Relaxed structures: CsW3Cl9

Biaxial strain was applied to CsW3Cl9 in the (0001) plane. Positive strain is tensile. The atoms and the rest of the lattice relaxed, so that the only stress is the imposed one.

CsW3Cl9 (P-3), relaxed in r2SCAN (VASP):
{"group": "P-3", "cell": {"a": 9.653, "c": 8.587}, "sites": [["Cl", "6g", 0.004, 0.8059, 0.6892], ["Cl", "6g", 0.0078, 0.6193, 0.2946], ["Cl", "6g", 0.2011, 0.4146, 0.9999], ["Cs", "2d", "1/3", "2/3", 0.5124], ["W", "6g", 0.0036, 0.824, 0.1208]]}

CsW3Cl9 (P-3), relaxed in PBEsol (VASP):
{"group": "P-3", "cell": {"a": 9.614, "c": 8.499}, "sites": [["Cl", "6g", 0.003, 0.8061, 0.6876], ["Cl", "6g", 0.0056, 0.6199, 0.2966], ["Cl", "6g", 0.2016, 0.4132, 0.0002], ["Cs", "2d", "1/3", "2/3", 0.5089], ["W", "6g", 0.0027, 0.8239, 0.1222]]}

CsW3Cl9 (P-3), -1.6% biaxial strain in the (0001) plane, relaxed in r2SCAN (VASP):
{"group": "P-3", "cell": {"a": 9.498, "c": 8.976}, "sites": [["Cl", "6g", 0.0136, 0.8038, 0.6749], ["Cl", "6g", 0.0256, 0.6281, 0.2913], ["Cl", "6g", 0.1764, 0.3931, 0.0001], ["Cs", "2d", "1/3", "2/3", 0.5355], ["W", "6g", 0.011, 0.8421, 0.1425]]}

CsW3Cl9 (P-3), -1.6% biaxial strain in the (0001) plane, relaxed in PBEsol (VASP):
{"group": "P-3", "cell": {"a": 9.46, "c": 8.913}, "sites": [["Cl", "6g", 0.0102, 0.8045, 0.674], ["Cl", "6g", 0.0188, 0.626, 0.2924], ["Cl", "6g", 0.1791, 0.3924, 0.0011], ["Cs", "2d", "1/3", "2/3", 0.5251], ["W", "6g", 0.0084, 0.8403, 0.1425]]}

CsW3Cl9 (P-3), -0.8% biaxial strain in the (0001) plane, relaxed in r2SCAN (VASP):
{"group": "P-3", "cell": {"a": 9.576, "c": 8.635}, "sites": [["Cl", "6g", 0.0038, 0.8043, 0.6905], ["Cl", "6g", 0.0076, 0.6163, 0.2927], ["Cl", "6g", 0.2027, 0.4175, 0.9999], ["Cs", "2d", "1/3", "2/3", 0.512], ["W", "6g", 0.0035, 0.8227, 0.1202]]}

CsW3Cl9 (P-3), -0.8% biaxial strain in the (0001) plane, relaxed in PBEsol (VASP):
{"group": "P-3", "cell": {"a": 9.537, "c": 8.555}, "sites": [["Cl", "6g", 0.0027, 0.8044, 0.6894], ["Cl", "6g", 0.0051, 0.6167, 0.2945], ["Cl", "6g", 0.2038, 0.4163, 0.0001], ["Cs", "2d", "1/3", "2/3", 0.5078], ["W", "6g", 0.0024, 0.8225, 0.1214]]}

CsW3Cl9 (P-3), +0.8% biaxial strain in the (0001) plane, relaxed in r2SCAN (VASP):
{"group": "P-3", "cell": {"a": 9.73, "c": 8.538}, "sites": [["Cl", "6g", 0.0028, 0.8067, 0.6877], ["Cl", "6g", 0.0054, 0.6208, 0.2964], ["Cl", "6g", 0.201, 0.4117, 0.0004], ["Cs", "2d", "1/3", "2/3", 0.5091], ["W", "6g", 0.0025, 0.8247, 0.1214]]}

CsW3Cl9 (P-3), +0.8% biaxial strain in the (0001) plane, relaxed in PBEsol (VASP):
{"group": "P-3", "cell": {"a": 9.691, "c": 8.455}, "sites": [["Cl", "6g", 0.0025, 0.8073, 0.6862], ["Cl", "6g", 0.0047, 0.6223, 0.2983], ["Cl", "6g", 0.2009, 0.4102, 0.0003], ["Cs", "2d", "1/3", "2/3", 0.5075], ["W", "6g", 0.0022, 0.8251, 0.1228]]}

CsW3Cl9 (P-3), +1.6% biaxial strain in the (0001) plane, relaxed in r2SCAN (VASP):
{"group": "P-3", "cell": {"a": 9.807, "c": 8.497}, "sites": [["Cl", "6g", 0.0023, 0.8079, 0.6865], ["Cl", "6g", 0.0046, 0.6233, 0.2981], ["Cl", "6g", 0.2005, 0.4086, 0.0001], ["Cs", "2d", "1/3", "2/3", 0.5076], ["W", "6g", 0.0021, 0.8258, 0.122]]}

CsW3Cl9 (P-3), +1.6% biaxial strain in the (0001) plane, relaxed in PBEsol (VASP):
{"group": "P-3", "cell": {"a": 9.767, "c": 8.414}, "sites": [["Cl", "6g", 0.0021, 0.8085, 0.6849], ["Cl", "6g", 0.0039, 0.6247, 0.2999], ["Cl", "6g", 0.2, 0.4071, 0.0002], ["Cs", "2d", "1/3", "2/3", 0.5063], ["W", "6g", 0.0019, 0.8262, 0.1234]]}

CsW3Cl9 (P-3), +1.6% biaxial strain in the (0001) plane, other dimensions held, relaxed in r2SCAN (VASP):
{"group": "P-3", "cell": {"a": 9.807, "c": 8.581}, "sites": [["Cl", "6g", 0.0023, 0.808, 0.6893], ["Cl", "6g", 0.0044, 0.6233, 0.2958], ["Cl", "6g", 0.2005, 0.4086, 0.0002], ["Cs", "2d", "1/3", "2/3", 0.5072], ["W", "6g", 0.0021, 0.8258, 0.1209]]}

CsW3Cl9 (P-3), +1.6% biaxial strain in the (0001) plane, other dimensions held, relaxed in PBEsol (VASP):
{"group": "P-3", "cell": {"a": 9.767, "c": 8.5}, "sites": [["Cl", "6g", 0.0022, 0.8087, 0.6878], ["Cl", "6g", 0.004, 0.6249, 0.2975], ["Cl", "6g", 0.1998, 0.407, 0.0002], ["Cs", "2d", "1/3", "2/3", 0.5063], ["W", "6g", 0.002, 0.8262, 0.1222]]}
